Relaxed structures: Pd2In3

In Pd2In3, every Pd atom was replaced by Cu or Zn. Each began in the structure of Pd2In3, and the atoms and the lattice relaxed within its symmetry.

Pd2In3 (P-3m1), relaxed in N12 (VASP):
{"group": "P-3m1", "cell": {"a": 4.543, "c": 5.56}, "sites": [["In", "1a", 0, 0, 0], ["In", "2d", "1/3", "2/3", 0.6435], ["Pd", "2d", "1/3", "2/3", 0.148]]}

Pd2In3 (P-3m1), relaxed in WC (SIESTA):
{"group": "P-3m1", "cell": {"a": 4.555, "c": 5.574}, "sites": [["In", "1a", 0, 0, 0], ["In", "2d", "1/3", "2/3", 0.6428], ["Pd", "2d", "1/3", "2/3", 0.1482]]}

Cu2In3 (P-3m1), relaxed in N12 (VASP):
{"group": "P-3m1", "cell": {"a": 4.512, "c": 5.481}, "sites": [["Cu", "2d", "1/3", "2/3", 0.145], ["In", "1a", 0, 0, 0], ["In", "2d", "1/3", "2/3", 0.6437]]}

Cu2In3 (P-3m1), relaxed in r2SCAN+SOC (our DFT code):
{"group": "P-3m1", "cell": {"a": 4.503, "c": 5.467}, "sites": [["Cu", "2d", "1/3", "2/3", 0.1545], ["In", "1a", 0, 0, 0], ["In", "2d", "1/3", "2/3", 0.6492]]}

Cu2In3 (P-3m1), relaxed in HSE06 (our DFT code):
{"group": "P-3m1", "cell": {"a": 4.539, "c": 5.529}, "sites": [["Cu", "2d", "1/3", "2/3", 0.1521], ["In", "1a", 0, 0, 0], ["In", "2d", "1/3", "2/3", 0.6475]]}

Cu2In3 (P-3m1), relaxed in WC (SIESTA):
{"group": "P-3m1", "cell": {"a": 4.497, "c": 5.455}, "sites": [["Cu", "2d", "1/3", "2/3", 0.1419], ["In", "1a", 0, 0, 0], ["In", "2d", "1/3", "2/3", 0.642]]}

Zn2In3 (P-3m1), relaxed in PBEsol (our DFT code):
{"group": "P-3m1", "cell": {"a": 4.444, "c": 6.552}, "sites": [["In", "1a", 0, 0, 0], ["In", "2d", "1/3", "2/3", 0.6454], ["Zn", "2d", "1/3", "2/3", 0.1909]]}

Zn2In3 (P-3m1), relaxed in LDA (VASP):
{"group": "P-3m1", "cell": {"a": 4.371, "c": 6.509}, "sites": [["In", "1a", 0, 0, 0], ["In", "2d", "1/3", "2/3", 0.6442], ["Zn", "2d", "1/3", "2/3", 0.1929]]}

Zn2In3 (P-3m1), relaxed in N12 (VASP):
{"group": "P-3m1", "cell": {"a": 4.551, "c": 6.301}, "sites": [["In", "1a", 0, 0, 0], ["In", "2d", "1/3", "2/3", 0.6481], ["Zn", "2d", "1/3", "2/3", 0.1804]]}

Zn2In3 (P-3m1), relaxed in r2SCAN+SOC (our DFT code):
{"group": "P-3m1", "cell": {"a": 4.463, "c": 6.633}, "sites": [["In", "1a", 0, 0, 0], ["In", "2d", "1/3", "2/3", 0.6457], ["Zn", "2d", "1/3", "2/3", 0.1984]]}

Zn2In3 (P-3m1), relaxed in HSE06 (our DFT code):
{"group": "P-3m1", "cell": {"a": 4.548, "c": 6.52}, "sites": [["In", "1a", 0, 0, 0], ["In", "2d", "1/3", "2/3", 0.6444], ["Zn", "2d", "1/3", "2/3", 0.1926]]}

Zn2In3 (P-3m1), relaxed in WC (SIESTA):
{"group": "P-3m1", "cell": {"a": 4.434, "c": 6.582}, "sites": [["In", "1a", 0, 0, 0], ["In", "2d", "1/3", "2/3", 0.6429], ["Zn", "2d", "1/3", "2/3", 0.1907]]}

Cu2In3 (P-3m1), held on the lattice of Pd2In3, relaxed in r2SCAN (our DFT code):
{"group": "P-3m1", "cell": {"a": 4.548, "c": 5.574}, "sites": [["Cu", "2d", "1/3", "2/3", 0.1562], ["In", "1a", 0, 0, 0], ["In", "2d", "1/3", "2/3", 0.6503]]}

Cu2In3 (P-3m1), held on the lattice of Pd2In3, relaxed in PBEsol (our DFT code):
{"group": "P-3m1", "cell": {"a": 4.523, "c": 5.536}, "sites": [["Cu", "2d", "1/3", "2/3", 0.1533], ["In", "1a", 0, 0, 0], ["In", "2d", "1/3", "2/3", 0.6489]]}

Cu2In3 (P-3m1), held on the lattice of Pd2In3, relaxed in N12 (VASP):
{"group": "P-3m1", "cell": {"a": 4.543, "c": 5.56}, "sites": [["Cu", "2d", "1/3", "2/3", 0.1464], ["In", "1a", 0, 0, 0], ["In", "2d", "1/3", "2/3", 0.6447]]}

Cu2In3 (P-3m1), held on the lattice of Pd2In3, relaxed in r2SCAN+SOC (our DFT code):
{"group": "P-3m1", "cell": {"a": 4.547, "c": 5.572}, "sites": [["Cu", "2d", "1/3", "2/3", 0.1567], ["In", "1a", 0, 0, 0], ["In", "2d", "1/3", "2/3", 0.6505]]}

Cu2In3 (P-3m1), held on the lattice of Pd2In3, relaxed in HSE06 (our DFT code):
{"group": "P-3m1", "cell": {"a": 4.587, "c": 5.491}, "sites": [["Cu", "2d", "1/3", "2/3", 0.1508], ["In", "1a", 0, 0, 0], ["In", "2d", "1/3", "2/3", 0.6464]]}

Cu2In3 (P-3m1), held on the lattice of Pd2In3, relaxed in WC (SIESTA):
{"group": "P-3m1", "cell": {"a": 4.555, "c": 5.574}, "sites": [["Cu", "2d", "1/3", "2/3", 0.1398], ["In", "1a", 0, 0, 0], ["In", "2d", "1/3", "2/3", 0.6416]]}
